Relaxed structures: TiPt2S3Se3

In TiPt2S3Se3, every Ti atom was replaced by Zr, Hf or Pb. Each began in the structure of TiPt2S3Se3, and the atoms and the lattice relaxed within its symmetry.

TiPt2S3Se3 (Cm), relaxed in rev-vdW-DF2 (Quantum ESPRESSO):
{"group": "Cm", "cell": {"a": 12.43, "b": 3.593, "c": 8.649, "beta": 107.21}, "sites": [["Pt", "2a", 0.1501, 0.5, 0.3192], ["Pt", "2a", 0.3346, 0, 0.6643], ["S", "2a", 0.1576, 0.5, 0.0387], ["S", "2a", 0.2858, 0, 0.3732], ["S", "2a", 0.3785, 0, 0.9503], ["Se", "2a", 0.0007, 0, 0.2984], ["Se", "2a", 0.1867, 0.5, 0.623], ["Se", "2a", 0.481, 0.5, 0.7065], ["Ti", "2a", 0.0252, 0, 0.0265]]}

HfPt2S3Se3 (Cm), held on the lattice of TiPt2S3Se3, relaxed in rev-vdW-DF2 (Quantum ESPRESSO):
{"group": "Cm", "cell": {"a": 12.419, "b": 3.593, "c": 8.644, "beta": 107.15}, "sites": [["Hf", "2a", 0.0228, 0, 0.0206], ["Pt", "2a", 0.1508, 0.5, 0.3236], ["Pt", "2a", 0.3339, 0, 0.662], ["S", "2a", 0.1669, 0.5, 0.0447], ["S", "2a", 0.2864, 0, 0.3736], ["S", "2a", 0.3698, 0, 0.9481], ["Se", "2a", 0.0019, 0, 0.3085], ["Se", "2a", 0.1871, 0.5, 0.6255], ["Se", "2a", 0.4803, 0.5, 0.6935]]}
